Relaxed structures: GaP

Superlattices of GaP and GaAs were built with (001) interfaces. Each has n planes of P and then n of As, and n was varied. Each stands free: its atoms and lattice relaxed, so the two kinds of layer share one in-plane lattice. The two pure crystals are given unstrained, in the same structure.

Ga2AsP (P-4m2), 1 + 1 superlattice, relaxed in PBE (VASP):
{"group": "P-4m2", "cell": {"a": 3.976, "c": 5.626}, "sites": [["As", "1a", 0, 0, 0], ["Ga", "2g", 0, 0.5, 0.2592], ["P", "1c", 0.5, 0.5, 0.5]]}

Ga2AsP (P-4m2), 1 + 1 superlattice, relaxed in LDA (GPAW):
{"group": "P-4m2", "cell": {"a": 3.911, "c": 5.532}, "sites": [["As", "1a", 0, 0, 0], ["Ga", "2g", 0, 0.5, 0.258], ["P", "1c", 0.5, 0.5, 0.5]]}

Ga2AsP (P-4m2), 1 + 1 superlattice, relaxed in r2SCAN (GPAW):
{"group": "P-4m2", "cell": {"a": 3.943, "c": 5.578}, "sites": [["As", "1a", 0, 0, 0], ["Ga", "2g", 0, 0.5, 0.2579], ["P", "1c", 0.5, 0.5, 0.5]]}

Ga2AsP (P-4m2), 2 + 2 superlattice, relaxed in PBE (VASP):
{"group": "P-4m2", "cell": {"a": 3.978, "c": 11.243}, "sites": [["As", "2g", 0, 0.5, 0.1297], ["Ga", "1b", 0.5, 0.5, 0], ["Ga", "1c", 0.5, 0.5, 0.5], ["Ga", "2e", 0, 0, 0.2596], ["P", "2g", 0, 0.5, 0.6203]]}

Ga2AsP (P-4m2), 3 + 3 superlattice, relaxed in PBE (VASP):
{"group": "P-4m2", "cell": {"a": 3.978, "c": 16.867}, "sites": [["As", "1b", 0.5, 0.5, 0], ["As", "2e", 0, 0, 0.1731], ["Ga", "2g", 0, 0.5, 0.2596], ["Ga", "2g", 0, 0.5, 0.5801], ["Ga", "2g", 0, 0.5, 0.9134], ["P", "1d", 0, 0, 0.5], ["P", "2f", 0.5, 0.5, 0.3397]]}
